Relaxed structures: Y8GaAl2

One point defect at a time was put into Y8GaAl2: Al vacancy; Al interstitial; Ga interstitial. The perfect cell has 33 atoms. Its lattice was held, and the atoms relaxed.

Y8GaAl2 (P-1), relaxed in r2SCAN:
{"group": "P-1", "cell": {"a": 5.047, "b": 6.717, "c": 9.768, "alpha": 104.33, "beta": 104.97, "gamma": 90.0}, "sites": [["Al", "2i", 0.317, 0.2544, 0.6337], ["Ga", "1a", 0, 0, 0], ["Y", "2i", 0.0925, 0.4601, 0.185], ["Y", "2i", 0.1561, 0.9789, 0.312], ["Y", "2i", 0.288, 0.6909, 0.576], ["Y", "2i", 0.4775, 0.2202, 0.9549]]}

Y8GaAl2 (P-1), relaxed in PBEsol:
{"group": "P-1", "cell": {"a": 5.018, "b": 6.644, "c": 9.47, "alpha": 103.71, "beta": 105.36, "gamma": 90.0}, "sites": [["Al", "2i", 0.3141, 0.2579, 0.6286], ["Ga", "1a", 0, 0, 0], ["Y", "2i", 0.0934, 0.4603, 0.1867], ["Y", "2i", 0.1561, 0.9706, 0.3122], ["Y", "2i", 0.2924, 0.6981, 0.585], ["Y", "2i", 0.4791, 0.2279, 0.9582]]}

Y8GaAl2 (P-1), relaxed in r2SCAN+D3(BJ)-ATM:
{"group": "P-1", "cell": {"a": 5.039, "b": 6.693, "c": 9.683, "alpha": 104.55, "beta": 105.08, "gamma": 90.0}, "sites": [["Al", "2i", 0.3171, 0.2566, 0.6346], ["Ga", "1a", 0, 0, 0], ["Y", "2i", 0.0926, 0.4603, 0.1852], ["Y", "2i", 0.1562, 0.9776, 0.3124], ["Y", "2i", 0.289, 0.6925, 0.5781], ["Y", "2i", 0.4787, 0.2218, 0.9576]]}

A neutral Al vacancy in Y8GaAl2 (P-1), 33-atom cell, relaxed in r2SCAN:
32
Lattice="1.6785 -5.0473 -6.5035 9.4357 2.5236 -0.0608 -1.6785 -10.0945 6.5035" pbc="T T T"
Ga 11.065 -2.509 -6.42
Y 2.798 -5.191 -3.632
Y 8.537 -7.818 -3.002
Y 6.388 -4.966 -3.038
Y 8.574 -2.163 -2.945
Al 3.882 -2.606 -1.98
Y 6.041 -10.105 -1.796
Al 3.807 -7.564 -1.706
Y 0.648 -7.541 -1.499
Y 0.901 -12.7 -1.265
Y 0.931 -2.459 -1.083
Y 2.939 -9.952 -0.186
Y 3.014 -5.08 -0.22
Y 6.419 -7.254 -0.092
Y 6.308 -2.939 -0.111
Ga 9.405 -7.59 0.001
Ga 9.336 -2.521 0.04
Y 3.35 -0.131 0.008
Y 6.393 -12.597 0.256
Y 7.92 -0.143 1.337
Al 5.557 -9.924 1.474
Y 8.696 -5.093 1.508
Y 8.615 -10.007 1.56
Y 3.342 -12.423 1.754
Al 5.527 -5.152 1.84
Y 3.454 -7.479 2.059
Y 3.49 -2.804 2.157
Y 0.916 -4.959 2.988
Y 1.021 -10.042 3.055
Y 6.787 -7.604 3.524
Y 4.354 -10.075 4.289
Al 2.246 -7.542 4.898

A neutral Al vacancy in Y8GaAl2 (P-1), 33-atom cell, relaxed in PBEsol:
32
Lattice="1.6074 -5.0179 -6.4462 9.1315 2.509 -0.0356 -1.6074 -10.0358 6.4462" pbc="T T T"
Ga 1.733 -4.994 -6.366
Y 2.639 -5.148 -3.56
Y 8.208 -7.722 -2.958
Y 6.071 -4.996 -2.868
Y 8.244 -2.248 -2.914
Al 3.796 -2.577 -1.944
Y 5.868 -10.026 -1.792
Al 3.737 -7.526 -1.722
Y 0.615 -7.504 -1.483
Y 0.838 -12.57 -1.328
Y 0.849 -2.478 -1.161
Y 2.862 -9.901 -0.205
Y 2.967 -5.066 -0.249
Y 6.204 -7.272 0.012
Y 6.109 -2.824 -0.029
Y 3.299 -0.106 0.029
Ga -0.025 -10.042 0.099
Ga 9.089 -2.504 0.086
Y 6.273 -12.519 0.25
Y 7.73 -0.097 1.441
Al 5.364 -9.905 1.479
Y 8.386 -9.985 1.6
Y 8.386 -5.043 1.556
Y 3.202 -12.37 1.723
Al 5.28 -5.095 1.813
Y 3.269 -7.471 2
Y 3.198 -2.765 2.005
Y 0.887 -4.984 2.996
Y 0.984 -9.975 3.072
Y 6.585 -7.536 3.494
Y 4.275 -10.005 4.292
Al 2.246 -7.497 4.872

A neutral Al vacancy in Y8GaAl2 (P-1), 33-atom cell, relaxed in r2SCAN+D3(BJ)-ATM:
32
Lattice="1.6813 -5.0386 -6.4786 9.3493 2.5193 -0.0869 -1.6813 -10.0773 6.4786" pbc="T T T"
Ga 10.993 -2.491 -6.429
Y 2.782 -5.203 -3.629
Y 8.463 -7.793 -3.015
Y 6.327 -4.965 -3.019
Y 8.506 -2.169 -2.955
Al 3.82 -2.601 -2.022
Y 6.015 -10.085 -1.801
Al 3.778 -7.552 -1.703
Y 0.638 -7.533 -1.489
Y 0.877 -12.671 -1.269
Y 0.903 -2.451 -1.058
Y 2.926 -9.943 -0.201
Y 2.983 -5.066 -0.24
Y 6.367 -7.247 -0.1
Y 6.221 -2.929 -0.141
Ga 9.324 -7.582 -0.013
Ga 9.236 -2.517 0.019
Y 3.342 -0.135 0.002
Y 6.348 -12.57 0.232
Y 7.808 -0.146 1.314
Al 5.522 -9.906 1.454
Y 8.617 -5.079 1.486
Y 8.578 -9.994 1.575
Y 3.318 -12.404 1.725
Al 5.463 -5.144 1.815
Y 3.402 -7.469 2.018
Y 3.432 -2.799 2.136
Y 1.012 -10.012 3.04
Y 0.897 -4.952 2.977
Y 6.722 -7.592 3.483
Y 4.324 -10.055 4.256
Al 2.215 -7.528 4.853

A neutral Al interstitial in Y8GaAl2 (P-1), 33-atom cell, relaxed in r2SCAN:
34
Lattice="1.6785 -5.0473 -6.5035 9.4357 2.5236 -0.0608 -1.6785 -10.0945 6.5035" pbc="T T T"
Al 7.296 -5.059 -4.857
Y 5.44 -2.544 -4.134
Y 2.726 -4.847 -3.538
Y 8.413 -7.391 -3.031
Y 8.531 -2.459 -2.962
Y 5.8 -10.124 -2.121
Y 6.064 -5.065 -1.941
Y 5.95 -0.023 -1.829
Al 3.94 -7.568 -1.728
Y 0.925 -7.477 -1.55
Al 4.003 -2.561 -1.417
Y 0.965 -2.541 -1.348
Ga 9.471 -7.88 -0.295
Y 2.931 -10.022 -0.114
Y 3.002 -0.013 -0.09
Y 6.332 -12.593 0.022
Y 3.148 -5.139 -0.027
Ga 0.157 -5.02 0.03
Y 6.403 -7.598 0.146
Y 6.626 -2.582 0.217
Al 1.597 -12.63 0.469
Y 8.84 -5.265 1.06
Y 8.308 -10.159 1.282
Y 8.685 0.158 1.326
Al 5.384 -10.082 1.679
Al 5.743 -5.081 1.8
Y 3.501 -2.52 1.96
Y 3.319 -7.648 2.195
Y 0.938 -10.363 2.925
Y 0.865 -5.051 2.965
Y 6.655 -7.858 3.475
Y 8.063 -5.169 4.324
Al 1.86 -7.577 4.889
Ga 7.778 -7.42 6.301

A neutral Al interstitial in Y8GaAl2 (P-1), 33-atom cell, relaxed in PBEsol:
34
Lattice="1.6074 -5.0179 -6.4462 9.1315 2.509 -0.0356 -1.6074 -10.0358 6.4462" pbc="T T T"
Al 7.007 -5.05 -4.793
Y 5.231 -2.544 -4.04
Y 2.637 -4.833 -3.513
Y 8.088 -7.373 -2.993
Y 8.242 -2.458 -2.92
Y 5.662 -10.069 -2.054
Y 5.928 -5.038 -1.88
Al 3.865 -7.515 -1.748
Y 5.835 -0.02 -1.734
Y 0.881 -7.447 -1.604
Y 0.887 -2.509 -1.408
Al 3.89 -2.541 -1.379
Ga 9.136 -7.843 -0.284
Y 2.862 -9.94 -0.135
Y 3.066 -5.118 -0.07
Y 2.884 -0.015 -0.108
Ga 0.17 -4.987 0.008
Y 6.09 -12.511 0.097
Y 6.171 -7.554 0.201
Y 6.41 -2.585 0.265
Al 1.568 -12.535 0.45
Y 8.607 -5.228 1.065
Y 8.039 -10.091 1.364
Y 8.436 0.141 1.363
Al 5.152 -10.026 1.762
Al 5.549 -5.05 1.814
Y 3.329 -2.534 1.893
Y 3.19 -7.574 2.176
Y 0.954 -10.282 2.886
Y 0.841 -5.038 2.943
Y 6.452 -7.772 3.453
Y 7.832 -5.138 4.286
Al 1.831 -7.534 4.839
Ga 7.486 -7.368 6.273

A neutral Al interstitial in Y8GaAl2 (P-1), 33-atom cell, relaxed in r2SCAN+D3(BJ)-ATM:
34
Lattice="1.6813 -5.0386 -6.4786 9.3493 2.5193 -0.0869 -1.6813 -10.0773 6.4786" pbc="T T T"
Al 7.253 -5.048 -4.846
Y 5.401 -2.542 -4.114
Y 2.713 -4.833 -3.53
Y 8.338 -7.388 -3.039
Y 8.462 -2.453 -2.976
Y 5.762 -10.105 -2.124
Y 6.028 -5.06 -1.943
Al 3.901 -7.553 -1.756
Y 5.931 -0.023 -1.818
Y 0.895 -7.462 -1.556
Al 3.971 -2.557 -1.42
Y 0.942 -2.532 -1.351
Ga 9.374 -7.874 -0.319
Y 2.903 -9.996 -0.131
Y 2.979 -0.011 -0.105
Y 6.263 -12.57 0.005
Y 3.128 -5.136 -0.041
Ga 0.161 -5.011 0.028
Y 6.333 -7.585 0.133
Y 6.569 -2.582 0.209
Al 1.587 -12.606 0.453
Y 8.773 -5.263 1.033
Y 8.231 -10.14 1.263
Y 8.627 0.16 1.302
Al 5.323 -10.067 1.673
Al 5.688 -5.074 1.782
Y 3.446 -2.517 1.924
Y 3.272 -7.636 2.176
Y 0.93 -10.35 2.907
Y 0.845 -5.045 2.949
Y 6.588 -7.836 3.437
Y 7.966 -5.163 4.27
Al 1.818 -7.562 4.85
Ga 7.68 -7.402 6.255

A neutral Ga interstitial in Y8GaAl2 (P-1), 33-atom cell, relaxed in r2SCAN:
34
Lattice="1.6785 -5.0473 -6.5035 9.4357 2.5236 -0.0608 -1.6785 -10.0945 6.5035" pbc="T T T"
Al 7.282 -5.058 -4.866
Y 5.427 -2.542 -4.136
Y 2.716 -4.866 -3.53
Y 8.414 -7.409 -3.05
Y 8.536 -2.465 -2.973
Y 5.803 -10.132 -2.116
Y 6.062 -5.069 -1.945
Y 5.929 -0.009 -1.841
Al 3.936 -7.58 -1.711
Y 0.919 -7.498 -1.531
Y 0.951 -2.544 -1.357
Al 3.985 -2.545 -1.423
Ga 9.455 -7.822 -0.301
Y 2.932 -10.059 -0.103
Y 2.966 0.016 -0.087
Y 6.346 -12.591 0.031
Y 3.14 -5.128 -0.035
Ga 0.147 -5.023 0.027
Y 6.414 -7.604 0.142
Y 6.611 -2.576 0.196
Ga 1.623 -12.618 0.493
Y 8.827 -5.238 1.094
Y 8.366 -10.155 1.262
Y 8.678 0.134 1.333
Al 5.417 -10.095 1.678
Al 5.736 -5.08 1.795
Y 3.496 -2.51 1.962
Y 3.34 -7.649 2.159
Y 0.933 -10.348 2.929
Y 0.873 -5.05 2.967
Y 6.663 -7.842 3.468
Y 8.091 -5.161 4.381
Al 1.903 -7.578 4.868
Ga 7.742 -7.474 6.297

A neutral Ga interstitial in Y8GaAl2 (P-1), 33-atom cell, relaxed in PBEsol:
34
Lattice="1.6074 -5.0179 -6.4462 9.1315 2.509 -0.0356 -1.6074 -10.0358 6.4462" pbc="T T T"
Al 6.994 -5.047 -4.804
Y 5.216 -2.536 -4.052
Y 2.628 -4.851 -3.504
Y 8.087 -7.387 -3.011
Y 8.246 -2.464 -2.929
Y 5.664 -10.076 -2.05
Y 5.922 -5.041 -1.89
Al 3.858 -7.527 -1.738
Y 5.82 -0.008 -1.74
Y 0.871 -7.465 -1.587
Y 0.874 -2.516 -1.415
Al 3.873 -2.526 -1.386
Ga 9.13 -7.793 -0.294
Y 2.866 -9.967 -0.117
Y 3.061 -5.113 -0.073
Y 2.854 0.013 -0.105
Ga 0.163 -4.992 0.009
Y 6.105 -12.506 0.104
Y 6.18 -7.561 0.197
Y 6.397 -2.583 0.246
Ga 1.592 -12.518 0.458
Y 8.596 -5.209 1.095
Y 8.101 -10.089 1.338
Y 8.427 0.12 1.371
Al 5.192 -10.035 1.762
Al 5.542 -5.051 1.81
Y 3.324 -2.525 1.892
Y 3.202 -7.581 2.163
Y 0.943 -10.27 2.897
Y 0.847 -5.036 2.95
Y 6.459 -7.76 3.445
Y 7.85 -5.131 4.333
Al 1.861 -7.529 4.836
Ga 7.461 -7.42 6.265

A neutral Ga interstitial in Y8GaAl2 (P-1), 33-atom cell, relaxed in r2SCAN+D3(BJ)-ATM:
34
Lattice="1.6813 -5.0386 -6.4786 9.3493 2.5193 -0.0869 -1.6813 -10.0773 6.4786" pbc="T T T"
Al 7.239 -5.047 -4.856
Y 5.39 -2.538 -4.12
Y 2.704 -4.853 -3.521
Y 8.34 -7.402 -3.06
Y 8.468 -2.46 -2.987
Y 5.763 -10.113 -2.118
Y 6.026 -5.064 -1.948
Y 5.909 -0.009 -1.831
Al 3.897 -7.565 -1.737
Y 0.89 -7.483 -1.535
Y 0.926 -2.538 -1.361
Al 3.952 -2.54 -1.429
Ga 9.36 -7.816 -0.326
Y 2.905 -10.035 -0.117
Y 2.945 0.016 -0.101
Y 6.279 -12.567 0.013
Y 3.122 -5.123 -0.047
Ga 0.152 -5.015 0.027
Y 6.344 -7.591 0.13
Y 6.554 -2.577 0.186
Ga 1.612 -12.595 0.474
Y 8.762 -5.237 1.067
Y 8.289 -10.137 1.242
Y 8.62 0.137 1.31
Al 5.358 -10.079 1.671
Al 5.683 -5.072 1.78
Y 3.441 -2.507 1.928
Y 3.29 -7.638 2.14
Y 0.922 -10.336 2.914
Y 0.854 -5.041 2.953
Y 6.596 -7.821 3.43
Y 7.987 -5.154 4.325
Al 1.856 -7.564 4.831
Ga 7.647 -7.455 6.251
